Relaxed structures: Ta2O5

The crystal structure of Ta2O5 was changed from Pmm2 to Pmmn, P2/m or Pbam. The composition was held, and the atoms and the lattice relaxed within each structure's symmetry.

Ta2O5 (Pmm2), unstable to distortion according to a learned potential, relaxed in PBE (Quantum ESPRESSO):
{"group": "Pmm2", "cell": {"a": 3.864, "b": 7.411, "c": 6.229}, "sites": [["O", "1a", 0, 0, 0.1197], ["O", "1b", 0, 0.5, 0.8693], ["O", "1c", 0.5, 0, 0.435], ["O", "1d", 0.5, 0.5, 0.5627], ["O", "2g", 0, 0.1754, 0.7011], ["O", "2g", 0, 0.3039, 0.3265], ["O", "2h", 0.5, 0.2663, 0.0182], ["Ta", "1a", 0, 0, 0.4658], ["Ta", "1b", 0, 0.5, 0.5302], ["Ta", "2g", 0, 0.2511, 0]]}
